Relaxed structures: Mo2GaC

The outermost plane of Ga on both faces of a (10-10) film of Mo2GaC was replaced by Al, In or Sn. The film has 24 atoms in its cell. They relaxed, at the in-plane lattice that an earlier step gave it.

A (10-10) film of Mo2GaC, about 8 Å thick, relaxed in PBEsol:
24
Lattice="3.0338 0 0 0 13.0608 0 0 0 20.0065" pbc="T T F"
Ga 0 3.265 6.705
Mo 0 8.048 6.832
Mo 0 11.543 6.832
C 1.517 6.741 7.205
C 1.517 12.85 7.205
Mo 0 0.967 8.1
Mo 0 5.563 8.1
Ga 0 9.796 8.607
Ga 1.517 3.265 8.948
Mo 1.517 7.714 9.229
Mo 1.517 11.877 9.229
C 0 0 10.003
C 0 6.53 10.003
Mo 1.517 1.183 10.778
Mo 1.517 5.347 10.778
Ga 1.517 9.796 11.058
Ga 0 3.265 11.4
Mo 0 7.497 11.906
Mo 0 12.094 11.906
C 1.517 0.211 12.801
C 1.517 6.32 12.801
Mo 0 1.517 13.175
Mo 0 5.013 13.175
Ga 0 9.796 13.302

A (10-10) film of Mo2GaC, about 8 Å thick, with Al for the outermost Ga, relaxed in PBEsol:
24
Lattice="3.0338 0 0 0 13.0608 0 0 0 19.5969" pbc="T T F"
Al 0 3.265 6.463
Mo 0 8.09 6.644
Mo 0 11.501 6.644
C 1.517 6.779 7.001
C 1.517 12.812 7.001
Mo 0 0.946 7.88
Mo 0 5.585 7.88
Ga 0 9.796 8.461
Ga 1.517 3.265 8.692
Mo 1.517 7.72 9.041
Mo 1.517 11.871 9.041
C 0 0 9.798
C 0 6.53 9.798
Mo 1.517 1.19 10.556
Mo 1.517 5.34 10.556
Ga 1.517 9.796 10.905
Ga 0 3.265 11.136
Mo 0 7.476 11.717
Mo 0 12.115 11.717
C 1.517 0.248 12.596
C 1.517 6.282 12.596
Mo 0 1.559 12.953
Mo 0 4.971 12.953
Al 0 9.796 13.134

A (10-10) film of Mo2GaC, about 8 Å thick, with In for the outermost Ga, relaxed in PBEsol:
24
Lattice="3.0338 0 0 0 13.0608 0 0 0 19.5969" pbc="T T F"
In 0 3.265 5.968
Mo 0 8.196 6.699
Mo 0 11.396 6.699
C 1.517 6.862 7.016
C 1.517 12.729 7.016
Mo 0 0.883 7.879
Mo 0 5.647 7.879
Ga 1.517 3.265 8.518
Ga 0 9.796 8.631
Mo 1.517 7.739 9.077
Mo 1.517 11.852 9.077
C 0 0 9.798
C 0 6.53 9.798
Mo 1.517 1.209 10.519
Mo 1.517 5.321 10.519
Ga 0 3.265 10.966
Ga 1.517 9.796 11.079
Mo 0 7.413 11.718
Mo 0 12.178 11.718
C 1.517 0.332 12.58
C 1.517 6.199 12.58
Mo 0 1.665 12.898
Mo 0 4.865 12.898
In 0 9.796 13.629

A (10-10) film of Mo2GaC, about 8 Å thick, with Sn for the outermost Ga, relaxed in PBEsol:
24
Lattice="3.0338 0 0 0 13.0608 0 0 0 19.5969" pbc="T T F"
Sn 0 3.265 6.15
Mo 0 8.158 6.683
Mo 0 11.433 6.683
C 1.517 6.829 6.992
C 1.517 12.762 6.992
Mo 0 0.888 7.864
Mo 0 5.642 7.864
Ga 1.517 3.265 8.608
Ga 0 9.796 8.569
Mo 1.517 7.734 9.069
Mo 1.517 11.857 9.069
C 0 0 9.798
C 0 6.53 9.798
Mo 1.517 1.204 10.528
Mo 1.517 5.326 10.528
Ga 0 3.265 11.028
Ga 1.517 9.796 10.989
Mo 0 7.419 11.733
Mo 0 12.172 11.733
C 1.517 0.299 12.605
C 1.517 6.231 12.605
Mo 0 1.628 12.914
Mo 0 4.903 12.914
Sn 0 9.796 13.447
